Crystal record: WMn2P12 (C2/c)

The starting structure is Materials Project mp-1193594.

Method
VASP relaxed the atoms and the lattice in PBE, with PBE PAW potentials (P, Mn_pv, W_sv), a 520 eV cutoff, Gaussian smearing of 0.1 eV and 5×5×3 k-points along the computed cell's own vectors. The spins are collinear and spin–orbit coupling is left out, so no moment has an orbital part. An atom's moment is the part within a sphere round it, so the atoms' moments needn't add up to the cell's.

Computing times, on virtual CPUs of a shared server
Method | k-points | Work | Runs | Total CPU time
PBE (VASP) | 5×5×3 | 1 cell of 30 atoms, relaxed | 4 | 8.5 h
A total includes any relaxation, mostly from another method's geometry, and further runs for band edges, spin states, other properties or references, whose cells and meshes can differ.

The PBE formation energy is against the pure elements, each relaxed by the same method, and has no fitted corrections. In a test on known compounds, such values lay typically 0.05 eV per atom from measured enthalpies, and over 0.18 in one case of ten. It doesn't show whether the crystal is stable against other compounds.

Results
Net spin moment of the 30-atom cell: PBE gives 0.00 μB
Formation energy: PBE gives −0.353 eV/atom
Volume: PBE gives 14.54 Å³ per atom

In PBE the state given has no atom with a moment of 0.1 μB or more, and no gap or one of under 0.1 eV. Its spins started with sizes of 4 μB on Mn. The crystal was first relaxed from a start with parallel spins, and two other patterns of signs were then tried at that geometry. Both ended with much the same moments as the first. An order that wasn't tried may lie lower. The relaxation kept the symmetry of the atoms and their starting spins. Any distortions of under 0.02 Å were then averaged out.

Structure
The crystal is monoclinic (C2/c). Its 30-atom cell in extended XYZ format, in Å:
30
Lattice="8.0004 -2.8665 0.0011 8.0004 2.8665 0.0011 -4.6261 0 9.5123" pbc="T T T"
P 2.052 -1.852 7.231
P 7.009 -1.852 7.04
P 9.322 1.852 2.284
P 4.365 1.852 2.475
P 4.255 2.619 8.806
P 4.806 2.619 5.464
P 7.119 -2.619 0.708
P 6.568 -2.619 4.05
P 7.533 0.3 4.778
P 1.529 0.3 9.493
P 3.842 -0.3 4.737
P 9.846 -0.3 0.022
P -1.016 -1.001 7.947
P 10.077 -1.001 6.323
P 12.39 1.001 1.567
P 1.297 1.001 3.191
P 5.897 0.802 6.338
P 3.165 0.802 7.933
P 5.478 -0.802 3.177
P 8.21 -0.802 1.581
P 0.973 -1.006 5.475
P 8.089 -1.006 8.796
P 10.402 1.006 4.04
P 3.286 1.006 0.719
Mn 0.697 -1.766 9.081
Mn 8.365 -1.766 5.189
Mn 10.678 1.766 0.433
Mn 3.01 1.766 4.325
W 4.531 -1.123 7.135
W 6.844 1.123 2.379

Spin moments in μB, in the same order of atoms:
PBE: 0.00 0.00 0.00 0.00 0.00 0.00 0.00 0.00 0.00 0.00 0.00 0.00 0.00 0.00 0.00 0.00 0.00 0.00 0.00 0.00 0.00 0.00 0.00 0.00 0.00 0.00 0.00 0.00 0.00 0.00